LiNbSe3 (R-3)

LiNbSe3 was modelled from LiNbO3 (R-3) by replacing O by Se.

Method
PBEsol: plane-wave DFT (VASP), gave the structure
HSE06: hybrid DFT (VASP), relaxed for itself
MACE-MPA-0: machine-learned potential, relaxed for itself
r2SCAN: meta-GGA DFT (VASP), relaxed for itself

Computing times, on virtual CPUs of a shared AMD EPYC server
Method | k-points | One run
PBEsol (VASP) | 5×5×5 | not given
r2SCAN (VASP) | 5×5×5 | not given
SCAN+rVV10 (VASP) | 5×5×5 | not given
HSE06 (VASP) | 3×3×3 | not given
MACE-MPA-0 | n/a | under 1 s on 1 CPU
PBEsol+DMFT (w2dynamics) | 6×6×6 | 15 min on 8 CPUs
One run is the wall time to compute the 10-atom cell from scratch, at fixed geometry with those k-points, plus any analysis of its bands, orbitals and charges, which differs between methods. Semilocal runs correct the energies, forces and stresses of HSE06 (VASP) for a coarse k-mesh, and a single run's time leaves them out. DMFT's k-points and times are for primitive cells, which can have fewer atoms, and one run covers its bands and all the iterations of its loop.

The HSE06 k-mesh is coarse, which can put its gap about 0.05 eV off.

Structure
data_LiNbSe3
_symmetry_space_group_name_H-M 'R-3'
_symmetry_Int_Tables_number 148
_cell_length_a 6.407
_cell_length_b 6.407
_cell_length_c 18.075
_cell_angle_alpha 90
_cell_angle_beta 90
_cell_angle_gamma 120
loop_
_atom_site_label
_atom_site_fract_x
_atom_site_fract_y
_atom_site_fract_z
Li1 0 0 0.158
Se1 0.0113 0.329 0.2513
Nb1 0 0 0.3444

Li has 6 Se at 2.61 to 2.67 Å; Nb has 6 Se at 2.47 to 2.67 Å.

Properties
Property | Method and value
Band gap (eV) | PBEsol gives 0.26, HSE06 gives 1.24, r2SCAN gives 0.84
Formation energy (eV/atom) | PBEsol gives −0.806, HSE06 gives −0.929, MACE-MPA-0 gives −0.803, r2SCAN gives −0.986
Volume per atom (Å³) | PBEsol gives 21.42, HSE06 gives 22.56, MACE-MPA-0 gives 22.75, r2SCAN gives 22.71
Bulk modulus (GPa) | PBEsol gives 32
Harmonic-mean electron mass (m_e) | r2SCAN gives 0.867
Harmonic-mean hole mass (m_e) | r2SCAN gives 0.66
Shear modulus (GPa) | PBEsol gives 20
Debye temperature from elasticity (K) | PBEsol gives 233
Highest TO phonon at Γ (cm⁻¹) | PBEsol gives 291, MACE-MPA-0 gives 251

Dynamical mean-field theory (PBEsol+DMFT in w2dynamics; U = 3.1 eV and J = 0.48 eV on Nb d; a static U of 3 eV on Se p) describes the paramagnet at 600 K. Such results depend on U and J, and a gap is typically 0.6 eV off. The paramagnet is an insulator, whose states are 9% Nb d just below the gap and 68% just above. It has a gap of about 0.5 eV and no large unscreened d moment.

Stability
At 0 K, PBEsol finds no imaginary vibration at the zone centre, though MACE-MPA-0 finds it unstable against strain.